Trigonal Au2ScGaS4 from first principles

This crystal was modelled from Cu2InGaO4 (P-3m1; itself made from CuInO2 by substitution) by replacing In by Sc, then replacing Cu by Au, then replacing O by S.

Method
The geometry is from PBE (our DFT code, 420 eV cutoff) under symmetry constraints. Values from the machine-learned potential SevenNet-0 and r2SCAN+D3(BJ) (our DFT code) follow a separate relaxation.

Computing times, on virtual CPUs of a shared Intel Xeon (Granite Rapids) server
Method | k-points | One run
PBE (our DFT code) | 7×7×2 | 25 s on 1 CPU
r2SCAN+D3(BJ) (our DFT code) | 7×7×2 | 15 s on 1 CPU
SevenNet-0 | n/a | under 1 s on 1 CPU
One run is the wall time to compute the 8-atom cell from scratch, at fixed geometry with those k-points, plus any analysis of its bands, orbitals and charges, which differs between methods.

The formation energy's elemental references include the S8 molecule.

Structure
The crystal is trigonal (P-3m1). Its primitive cell in extended XYZ format, in Å:
8
Lattice="1.8702 -3.2393 0 1.8702 3.2393 0 0 0 14.5336" pbc="T T T"
S 1.87 -1.08 1.393
S 1.87 1.08 8.541
S 1.87 -1.08 5.993
S 1.87 1.08 13.14
Au 1.87 1.08 10.832
Au 1.87 -1.08 3.702
Ga 0 0 7.267
Sc 0 0 0

Properties
Property | Method and value
Band gap (eV) | PBE gives 0.81, r2SCAN+D3(BJ) gives 1.19
Formation energy (eV/atom) | PBE gives −0.810, SevenNet-0 gives −0.826, r2SCAN+D3(BJ) gives −0.998
Volume per atom (Å³) | PBE gives 22.01, SevenNet-0 gives 22.46, r2SCAN+D3(BJ) gives 20.98
Bulk modulus (GPa) | PBE gives 65, SevenNet-0 gives 54, r2SCAN+D3(BJ) gives 78
Harmonic-mean electron mass (m_e) | PBE gives 0.190, r2SCAN+D3(BJ) gives 0.365
Harmonic-mean hole mass (m_e) | PBE gives 0.67, r2SCAN+D3(BJ) gives 0.64

In PBE the gap is nearly direct; the valence edge is mainly S p.

Stability
At 0 K, PBE finds no imaginary vibration at the zone centre, though local-orbital PBE in the program CP2K finds a vibration that is very soft or unstable.